Monoclinic Hf4N3 from first principles

This crystal was derived from Zr4N3 (C2/m) by replacing Zr by Hf.

r2SCAN: meta-GGA DFT (our DFT code), gave the structure
HSE06: hybrid DFT (our DFT code), relaxed for itself
PBEsol: plane-wave DFT (our DFT code), relaxed for itself
RPA@r2SCAN: random-phase approximation (VASP), at the r2SCAN geometry

Computing times, on virtual CPUs of a shared AMD EPYC server
Method | k-points | One run
r2SCAN (our DFT code) | 13×13×7 | 93 s on 2 CPUs
PBEsol (our DFT code) | 13×13×7 | 96 s on 1 CPU
r2SCAN+SOC (our DFT code) | 13×13×7 | 2.2 min on 12 CPUs
HSE06 (our DFT code) | 11×11×6 | 86 s on 12 CPUs
HISS (our DFT code) | 11×11×6 | 1.8 min on 12 CPUs
RPA@r2SCAN (VASP) | n/a | not given
One run is the wall time to compute the 7-atom cell from scratch, at fixed geometry with those k-points, plus any analysis of its bands, orbitals and charges, which differs between methods. The RPA's time for a cell covers about twenty starts of its program, on the primitive cell and several k-meshes, which count as one run.

The RPA's numerical error is about 5 meV per atom in a crystal with a clear gap and 15 in one without, or at times three times that, so it doesn't resolve smaller differences. HSE06 tends to make a metal's bands too wide and its moments too large, so a GGA is often nearer to measurement. The density of states is a broadened average over interpolated bands, and can be 20% or more from the value at the Fermi level itself.

Property | Method and value
Formation energy (eV/atom) | r2SCAN gives −1.653, HSE06 gives −1.552, PBEsol gives −1.659, RPA@r2SCAN gives −1.536
Volume per atom (Å³) | r2SCAN gives 13.21, HSE06 gives 13.20, PBEsol gives 12.99
Bulk modulus (GPa) | r2SCAN gives 233, HSE06 gives 234, PBEsol gives 233
Density of states at E_F (states/eV per atom) | r2SCAN gives 0.34, HSE06 gives 0.30, PBEsol gives 0.34
Shear modulus (GPa) | r2SCAN gives 127, HSE06 gives 133, PBEsol gives 127
Debye temperature from elasticity (K) | r2SCAN gives 428, HSE06 gives 438, PBEsol gives 427

It has no band gap in r2SCAN, and the states at the Fermi level are mainly Hf d. It has none in HSE06 or HISS either.

At 0 K, PBEsol finds no imaginary vibration at the zone centre.

The crystal is monoclinic (C2/m). Its primitive cell in POSCAR format:
Hf4N3
1.0
5.3281 -1.6015 -0.0064
5.3281 1.6015 -0.0064
-1.0376 0 5.4185
N Hf
3 4
Direct
0 0 0
0.2502 0.2502 0.7563
0.7498 0.7498 0.2437
0.1298 0.1298 0.3702
0.8702 0.8702 0.6298
0.3748 0.3748 0.1241
0.6252 0.6252 0.8759